Ir2SnGeTe8 (P-1)

This crystal was modelled from IrSnTe4 (C2/m) by replacing 50% of the Sn by Ge in an ordered pattern.

Our DFT code relaxed the cell in PBEsol, with our DFT code's soft PAW datasets, plane waves to 420 eV, Gaussian smearing of 0.1 eV. A copy was also relaxed with the hybrid HSE06 (our DFT code) and r2SCAN (our DFT code).

Computing times, on virtual CPUs of a shared AMD EPYC server
Method | k-points | One run
PBEsol (our DFT code) | 6×5×5 | 69 s on 2 CPUs
r2SCAN (our DFT code) | 6×5×5 | 74 s on 2 CPUs
rMS-RPBEl (VASP) | 6×5×5 | not given
HSE06 (our DFT code) | 6×5×5 | 64 s on 12 CPUs
One run is the wall time to compute the 12-atom cell from scratch, at fixed geometry with those k-points, plus any analysis of its bands, orbitals and charges, which differs between methods.

HSE06 tends to make a metal's bands too wide and its moments too large, so a GGA is often nearer to measurement. The density of states is a broadened average over interpolated bands, and can be 20% or more from the value at the Fermi level itself.

data_Ir2SnGeTe8
_symmetry_space_group_name_H-M 'P-1'
_symmetry_Int_Tables_number 2
_cell_length_a 6.754
_cell_length_b 6.9
_cell_length_c 8.114
_cell_angle_alpha 107.17
_cell_angle_beta 107.32
_cell_angle_gamma 106.75
loop_
_atom_site_label
_atom_site_fract_x
_atom_site_fract_y
_atom_site_fract_z
Ge1 0 0 0
Sn1 0 0 0.5
Te1 0.4914 0.2335 0.6808
Te2 0.479 0.2278 0.1766
Te3 0.0509 0.3268 0.8519
Te4 0.0487 0.3303 0.3381
Ir1 0.5 0.5 0
Ir2 0.5 0.5 0.5

Formation energy (eV/atom): PBEsol gives −0.196, HSE06 gives −0.250, r2SCAN gives −0.207
Volume per atom (Å³): PBEsol gives 26.18, HSE06 gives 26.96, r2SCAN gives 27.59
Bulk modulus (GPa): PBEsol gives 54, r2SCAN gives 43
Density of states within 0.4 eV of E_F (states/eV per atom): PBEsol gives 0.43, HSE06 gives 0.36, r2SCAN gives 0.43
Shear modulus (GPa): PBEsol gives 24, r2SCAN gives 18
Debye temperature from elasticity (K): PBEsol gives 188, r2SCAN gives 167

It has no band gap in PBEsol, and the states at the Fermi level are mainly Te p. It has none in HSE06 either. The machine-learned potential SevenNet-0 has no result, as it relaxes the crystal to another structure.

At 0 K, PBEsol finds no imaginary vibration at the zone centre. Its PBEsol energy of mixing from IrSnTe4 and IrGeTe4 in the C2/m structure is +6 meV/atom.